Relaxed structures: In3PAs2

Biaxial strain was applied to In3PAs2 in the (001) plane. Positive strain is tensile. The atoms and the rest of the lattice relaxed, so that the only stress is the imposed one.

In3PAs2 (Pmm2), -2% biaxial strain in the (001) plane, relaxed in r2SCAN:
{"group": "Pmm2", "cell": {"a": 4.188, "b": 12.568, "c": 6.161}, "sites": [["As", "1a", 0, 0, 0.0005], ["As", "1d", 0.5, 0.5, 0.5009], ["As", "2h", 0.5, 0.1697, 0.4996], ["In", "1b", 0, 0.5, 0.2448], ["In", "1c", 0.5, 0, 0.7453], ["In", "2g", 0, 0.1717, 0.2448], ["In", "2h", 0.5, 0.3344, 0.7599], ["P", "2g", 0, 0.3356, 0.9999]]}

In3PAs2 (Pmm2), -2% biaxial strain in the (001) plane, relaxed in PBEsol:
{"group": "Pmm2", "cell": {"a": 4.17, "b": 12.53, "c": 6.142}, "sites": [["As", "1a", 0, 0, 0.0009], ["As", "1d", 0.5, 0.5, 0.5011], ["As", "2h", 0.5, 0.1698, 0.4999], ["In", "1b", 0, 0.5, 0.2446], ["In", "1c", 0.5, 0, 0.7446], ["In", "2g", 0, 0.172, 0.2442], ["In", "2h", 0.5, 0.3346, 0.7604], ["P", "2g", 0, 0.3358, 0]]}

In3PAs2 (Pmm2), -1% biaxial strain in the (001) plane, relaxed in r2SCAN:
{"group": "Pmm2", "cell": {"a": 4.231, "b": 12.696, "c": 6.097}, "sites": [["As", "1a", 0, 0, 0.0006], ["As", "1d", 0.5, 0.5, 0.5008], ["As", "2h", 0.5, 0.1696, 0.4997], ["In", "1b", 0, 0.5, 0.2447], ["In", "1c", 0.5, 0, 0.7455], ["In", "2g", 0, 0.1717, 0.2448], ["In", "2h", 0.5, 0.3344, 0.7599], ["P", "2g", 0, 0.3356, 0.9998]]}

In3PAs2 (Pmm2), -1% biaxial strain in the (001) plane, relaxed in PBEsol:
{"group": "Pmm2", "cell": {"a": 4.212, "b": 12.658, "c": 6.076}, "sites": [["As", "1a", 0, 0, 0.0011], ["As", "1d", 0.5, 0.5, 0.501], ["As", "2h", 0.5, 0.1697, 0.4999], ["In", "1b", 0, 0.5, 0.2444], ["In", "1c", 0.5, 0, 0.7448], ["In", "2g", 0, 0.1721, 0.2442], ["In", "2h", 0.5, 0.3346, 0.7603], ["P", "2g", 0, 0.3358, 0.9999]]}

In3PAs2 (Pmm2), +1% biaxial strain in the (001) plane, relaxed in r2SCAN:
{"group": "Pmm2", "cell": {"a": 4.316, "b": 12.952, "c": 5.965}, "sites": [["As", "1a", 0, 0, 0.0009], ["As", "1d", 0.5, 0.5, 0.5006], ["As", "2h", 0.5, 0.1694, 0.4997], ["In", "1b", 0, 0.5, 0.2444], ["In", "1c", 0.5, 0, 0.7458], ["In", "2g", 0, 0.1718, 0.2449], ["In", "2h", 0.5, 0.3345, 0.7599], ["P", "2g", 0, 0.3356, 0.9997]]}

In3PAs2 (Pmm2), +1% biaxial strain in the (001) plane, relaxed in PBEsol:
{"group": "Pmm2", "cell": {"a": 4.297, "b": 12.914, "c": 5.936}, "sites": [["As", "1a", 0, 0, 0.0013], ["As", "1d", 0.5, 0.5, 0.5007], ["As", "2h", 0.5, 0.1695, 0.4999], ["In", "1b", 0, 0.5, 0.244], ["In", "1c", 0.5, 0, 0.7456], ["In", "2g", 0, 0.1721, 0.2445], ["In", "2h", 0.5, 0.3345, 0.7602], ["P", "2g", 0, 0.3357, 0.9996]]}

In3PAs2 (Pmm2), +2% biaxial strain in the (001) plane, relaxed in r2SCAN:
{"group": "Pmm2", "cell": {"a": 4.359, "b": 13.081, "c": 5.897}, "sites": [["As", "1a", 0, 0, 0.0011], ["As", "1d", 0.5, 0.5, 0.5005], ["As", "2h", 0.5, 0.1694, 0.4998], ["In", "1b", 0, 0.5, 0.2442], ["In", "1c", 0.5, 0, 0.746], ["In", "2g", 0, 0.1719, 0.2449], ["In", "2h", 0.5, 0.3345, 0.7599], ["P", "2g", 0, 0.3356, 0.9996]]}

In3PAs2 (Pmm2), +2% biaxial strain in the (001) plane, relaxed in PBEsol:
{"group": "Pmm2", "cell": {"a": 4.34, "b": 13.042, "c": 5.867}, "sites": [["As", "1a", 0, 0, 0.0015], ["As", "1d", 0.5, 0.5, 0.5006], ["As", "2h", 0.5, 0.1694, 0.4999], ["In", "1b", 0, 0.5, 0.2438], ["In", "1c", 0.5, 0, 0.7458], ["In", "2g", 0, 0.1722, 0.2445], ["In", "2h", 0.5, 0.3345, 0.7602], ["P", "2g", 0, 0.3358, 0.9996]]}

In3PAs2 (Pmm2), +2% biaxial strain in the (001) plane, other dimensions held, relaxed in r2SCAN:
{"group": "Pmm2", "cell": {"a": 4.359, "b": 13.081, "c": 6.031}, "sites": [["As", "1a", 0, 0, 0.0007], ["As", "1d", 0.5, 0.5, 0.5006], ["As", "2h", 0.5, 0.1694, 0.4997], ["In", "1b", 0, 0.5, 0.2443], ["In", "1c", 0.5, 0, 0.746], ["In", "2g", 0, 0.1718, 0.245], ["In", "2h", 0.5, 0.3345, 0.7597], ["P", "2g", 0, 0.3356, 0.9998]]}

In3PAs2 (Pmm2), +2% biaxial strain in the (001) plane, other dimensions held, relaxed in PBEsol:
{"group": "Pmm2", "cell": {"a": 4.34, "b": 13.042, "c": 6.009}, "sites": [["As", "1a", 0, 0, 0.0011], ["As", "1d", 0.5, 0.5, 0.5007], ["As", "2h", 0.5, 0.1695, 0.4999], ["In", "1b", 0, 0.5, 0.2439], ["In", "1c", 0.5, 0, 0.7458], ["In", "2g", 0, 0.1721, 0.2446], ["In", "2h", 0.5, 0.3345, 0.76], ["P", "2g", 0, 0.3357, 0.9998]]}
